Relaxed structures: SnBiSbSe4

In a sheet of SnBiSbSe4, every Sb atom was replaced by Sc, Ga or In. Each began in the structure of SnBiSbSe4, and the atoms and the in-plane lattice relaxed within its symmetry.

A sheet of SnBiScSe4, relaxed in PBE:
7
Lattice="4.1012 0 0 -2.0506 3.5517 0 0 0 23.6258" pbc="T T F"
Se 0 0 6.561
Bi 0 2.368 8.147
Se 2.051 1.184 10.162
Sn 0 0 11.954
Se 0 2.368 13.848
Sc 2.051 1.184 15.57
Se 0 0 16.775

A sheet of SnBiGaSe4, unstable to distortion according to a learned potential, relaxed in PBE:
7
Lattice="4.0516 0 0 -2.0258 3.5088 0 0 0 23.4782" pbc="T T F"
Se 0 0 6.478
Bi 0 2.339 8.099
Se 2.026 1.17 10.123
Sn 0 0 11.951
Se 0 2.339 13.737
Ga 2.026 1.17 15.484
Se 0 0 16.624

A sheet of SnBiInSe4, relaxed in PBE:
7
Lattice="4.1487 0 0 -2.0744 3.5929 0 0 0 23.6908" pbc="T T F"
Se 0 0 6.629
Bi 0 2.395 8.198
Se 2.074 1.198 10.187
Sn 0 0 11.974
Se 0 2.395 13.766
In 2.074 1.198 15.608
Se 0 0 16.885

A sheet of SnBiGaSe4, held on the lattice of SnBiSbSe4, relaxed in PBE:
7
Lattice="4.1658 0 0 -2.0829 3.6077 0 0 0 23.5883" pbc="T T F"
Se 0 0 6.693
Bi 0 2.405 8.254
Se 2.083 1.203 10.229
Sn 0 0 12.007
Se 0 2.405 13.714
Ga 2.083 1.203 15.449
Se 0 0 16.539
